Relaxed structures: Ga6P3AsSb2

One point defect at a time was put into Ga6P3AsSb2: Ga vacancy (site 1 of 6); Ga vacancy (site 4 of 6); Sb vacancy (site 2 of 2). The perfect cell has 36 atoms. Its lattice was held, and the atoms relaxed.

A neutral Ga vacancy (site 1 of 6) in Ga6P3AsSb2 (P3m1), 36-atom cell, relaxed in r2SCAN (VASP):
{"group": "P31m", "cell": {"a": 7.002, "c": 19.848}, "sites": [["As", "3c", 0, 0.3075, 0.0368], ["Ga", "1a", 0, 0, 0.5058], ["Ga", "2b", "1/3", "2/3", 0.0077], ["Ga", "2b", "1/3", "2/3", 0.5056], ["Ga", "3c", 0, 0.3331, 0.6612], ["Ga", "3c", 0, 0.3362, 0.157], ["Ga", "3c", 0, 0.6666, 0.3498], ["Ga", "3c", 0, 0.6851, 0.8158], ["P", "1a", 0, 0, 0.3864], ["P", "2b", "1/3", "2/3", 0.3862], ["P", "3c", 0, 0.3337, 0.5418], ["P", "3c", 0, 0.6673, 0.6976], ["Sb", "1a", 0, 0, 0.8878], ["Sb", "2b", "1/3", "2/3", 0.8711], ["Sb", "3c", 0, 0.6696, 0.2161]]}

A neutral Ga vacancy (site 1 of 6) in Ga6P3AsSb2 (P3m1), 36-atom cell, relaxed in PBEsol (VASP):
{"group": "P31m", "cell": {"a": 6.986, "c": 19.805}, "sites": [["As", "3c", 0, 0.2998, 0.0348], ["Ga", "1a", 0, 0, 0.5059], ["Ga", "2b", "1/3", "2/3", 0.0082], ["Ga", "2b", "1/3", "2/3", 0.5056], ["Ga", "3c", 0, 0.3331, 0.6615], ["Ga", "3c", 0, 0.3355, 0.1556], ["Ga", "3c", 0, 0.6663, 0.3497], ["Ga", "3c", 0, 0.688, 0.8165], ["P", "1a", 0, 0, 0.3861], ["P", "2b", "1/3", "2/3", 0.3861], ["P", "3c", 0, 0.3338, 0.542], ["P", "3c", 0, 0.6677, 0.698], ["Sb", "1a", 0, 0, 0.892], ["Sb", "2b", "1/3", "2/3", 0.8717], ["Sb", "3c", 0, 0.6692, 0.2158]]}

A neutral Ga vacancy (site 4 of 6) in Ga6P3AsSb2 (P3m1), 36-atom cell, spin-polarized, relaxed in r2SCAN (VASP):
{"group": "P31m", "cell": {"a": 7.002, "c": 19.848}, "sites": [["As", "3c", 0, 0.3338, 0.0421], ["Ga", "1a", 0, 0, 0.0015], ["Ga", "2b", "1/3", "2/3", 0.001], ["Ga", "2b", "1/3", "2/3", 0.5063], ["Ga", "3c", 0, 0.3318, 0.6559], ["Ga", "3c", 0, 0.3337, 0.1656], ["Ga", "3c", 0, 0.6674, 0.8119], ["Ga", "3c", 0, 0.6754, 0.3564], ["P", "1a", 0, 0, 0.3961], ["P", "2b", "1/3", "2/3", 0.3864], ["P", "3c", 0, 0.3466, 0.5389], ["P", "3c", 0, 0.6675, 0.6946], ["Sb", "1a", 0, 0, 0.868], ["Sb", "2b", "1/3", "2/3", 0.8673], ["Sb", "3c", 0, 0.6678, 0.22]]}

A neutral Ga vacancy (site 4 of 6) in Ga6P3AsSb2 (P3m1), 36-atom cell, spin-polarized, relaxed in PBEsol (VASP) (doubtful):
{"group": "P31m", "cell": {"a": 6.986, "c": 19.805}, "sites": [["As", "3c", 0, 0.3338, 0.0422], ["Ga", "1a", 0, 0, 0.0009], ["Ga", "2b", "1/3", "2/3", 0.0005], ["Ga", "2b", "1/3", "2/3", 0.5089], ["Ga", "3c", 0, 0.3313, 0.6533], ["Ga", "3c", 0, 0.334, 0.1661], ["Ga", "3c", 0, 0.6669, 0.8098], ["Ga", "3c", 0, 0.6773, 0.3597], ["P", "1a", 0, 0, 0.4032], ["P", "2b", "1/3", "2/3", 0.3879], ["P", "3c", 0, 0.3299, 0.5356], ["P", "3c", 0, 0.6668, 0.6925], ["Sb", "1a", 0, 0, 0.8669], ["Sb", "2b", "1/3", "2/3", 0.8666], ["Sb", "3c", 0, 0.6684, 0.2225]]}

A neutral Sb vacancy (site 2 of 2) in Ga6P3AsSb2 (P3m1), 36-atom cell, spin-polarized, relaxed in r2SCAN (VASP):
{"group": "P31m", "cell": {"a": 7.002, "c": 19.848}, "sites": [["As", "3c", 0, 0.6705, 0.0466], ["Ga", "1a", 0, 0, 0.3657], ["Ga", "1a", 0, 0, 0.8163], ["Ga", "2b", "1/3", "2/3", 0.3405], ["Ga", "2b", "1/3", "2/3", 0.8152], ["Ga", "3c", 0, 0.3325, 0.005], ["Ga", "3c", 0, 0.334, 0.503], ["Ga", "3c", 0, 0.6666, 0.6598], ["Ga", "3c", 0, 0.7526, 0.1718], ["P", "1a", 0, 0, 0.6968], ["P", "2b", "1/3", "2/3", 0.6963], ["P", "3c", 0, 0.3358, 0.3822], ["P", "3c", 0, 0.667, 0.5396], ["Sb", "2b", "1/3", "2/3", 0.2078], ["Sb", "3c", 0, 0.3351, 0.8699]]}

A neutral Sb vacancy (site 2 of 2) in Ga6P3AsSb2 (P3m1), 36-atom cell, spin-polarized, relaxed in PBEsol (VASP):
{"group": "P31m", "cell": {"a": 6.986, "c": 19.805}, "sites": [["As", "3c", 0, 0.67, 0.0479], ["Ga", "1a", 0, 0, 0.364], ["Ga", "1a", 0, 0, 0.8161], ["Ga", "2b", "1/3", "2/3", 0.3401], ["Ga", "2b", "1/3", "2/3", 0.8149], ["Ga", "3c", 0, 0.332, 0.0056], ["Ga", "3c", 0, 0.3334, 0.5025], ["Ga", "3c", 0, 0.6665, 0.6595], ["Ga", "3c", 0, 0.7559, 0.1732], ["P", "1a", 0, 0, 0.6966], ["P", "2b", "1/3", "2/3", 0.696], ["P", "3c", 0, 0.3364, 0.3816], ["P", "3c", 0, 0.6668, 0.5391], ["Sb", "2b", "1/3", "2/3", 0.207], ["Sb", "3c", 0, 0.3352, 0.8705]]}
